Relaxed structures: Y2Sc2InN5

The amount of Ti in Y2Sc2InN5 was varied, by putting it in place of one Y atom (site 2 of 2) in cells of 40 and 20 atoms. In each cell the atoms and the lattice relaxed.

Y2Sc2InN5 (R3m), relaxed in PBE (VASP):
{"group": "R3m", "cell": {"a": 3.348, "c": 40.472}, "sites": [["In", "3a", 0, 0, 0.0012], ["N", "3a", 0, 0, 0.0975], ["N", "3a", 0, 0, 0.3013], ["N", "3a", 0, 0, 0.5017], ["N", "3a", 0, 0, 0.7021], ["N", "3a", 0, 0, 0.8985], ["Sc", "3a", 0, 0, 0.1997], ["Sc", "3a", 0, 0, 0.3985], ["Y", "3a", 0, 0, 0.6003], ["Y", "3a", 0, 0, 0.7992]]}

Ti substituting for Y (site 2 of 2) in Y2Sc2InN5 (R3m), 12.5% Ti, relaxed in PBE (VASP):
{"group": "R3m", "cell": {"a": 6.646, "c": 40.315}, "sites": [["In", "3a", 0, 0, 0.4981], ["In", "9b", 0.0048, 0.5024, 0.4996], ["N", "3a", 0, 0, 0.1991], ["N", "3a", 0, 0, 0.4028], ["N", "3a", 0, 0, 0.6013], ["N", "3a", 0, 0, 0.7982], ["N", "3a", 0, 0, 0.9983], ["N", "9b", 0.0011, 0.5005, 0.4026], ["N", "9b", 0.0049, 0.5025, 0.9969], ["N", "9b", 0.0282, 0.5141, 0.5991], ["N", "9b", 0.1673, 0.3345, 0.1322], ["N", "9b", 0.1746, 0.3493, 0.5339], ["Sc", "3a", 0, 0, 0.1019], ["Sc", "3a", 0, 0, 0.301], ["Sc", "9b", 0, 0.5, 0.2997], ["Sc", "9b", 0.1671, 0.3342, 0.4345], ["Ti", "3a", 0, 0, 0.9059], ["Y", "3a", 0, 0, 0.7004], ["Y", "9b", 0.0008, 0.5004, 0.7005], ["Y", "9b", 0.168, 0.336, 0.232]]}
